Computed properties of Mg5Rh6Si (Cmmm)

The starting structure is a calculated one from the Alexandria database (agm006072843).

Structure relaxed by r2SCAN in the program VASP. Also run on that structure: SOGGA (VASP). Relaxed separately: PBEsol (GPAW) and the machine-learned potential SevenNet-0.

Computing times, on virtual CPUs of a shared Intel Xeon server
Method | k-points | One run
r2SCAN (VASP) | 8×8×5 | not given
PBEsol (GPAW) | 8×8×5 | 3.7 min on 8 CPUs
SOGGA (VASP) | 8×8×5 | not given
SevenNet-0 | n/a | under 1 s on 1 CPU
One run is the wall time to compute the 12-atom cell from scratch, at fixed geometry with those k-points, plus any analysis of its bands, orbitals and charges, which differs between methods.

SOGGA is a GGA for solids, which keeps the gradient expansion to second order. The density of states is a broadened average over interpolated bands, and can be 20% or more from the value at the Fermi level itself.

The crystal is orthorhombic (Cmmm). Its primitive cell in extended XYZ format, in Å:
12
Lattice="2.1566 -6.4541 0 2.1566 6.4541 0 0 0 6.1202" pbc="T T T"
Mg 0 0 0
Mg 2.157 -2.165 0
Mg 2.157 2.165 0
Mg 2.157 -2.216 3.06
Mg 2.157 2.216 3.06
Si 0 0 3.06
Rh 2.157 0 1.642
Rh 2.157 0 4.478
Rh 2.157 -4.414 1.588
Rh 2.157 4.414 4.532
Rh 2.157 4.414 1.588
Rh 2.157 -4.414 4.532

Formation energy (eV/atom): r2SCAN gives −0.644, PBEsol gives −0.572, SevenNet-0 gives −0.619
Volume per atom (Å³): r2SCAN gives 14.20, PBEsol gives 14.23, SevenNet-0 gives 14.66
Bulk modulus (GPa): SevenNet-0 gives 158
Density of states within 0.4 eV of E_F (states/eV per atom): r2SCAN gives 0.42, PBEsol gives 0.52, SOGGA gives 0.52

It has no band gap in r2SCAN, and the states at the Fermi level are mainly Rh d.

At 0 K, SevenNet-0 finds no imaginary vibration at the zone centre.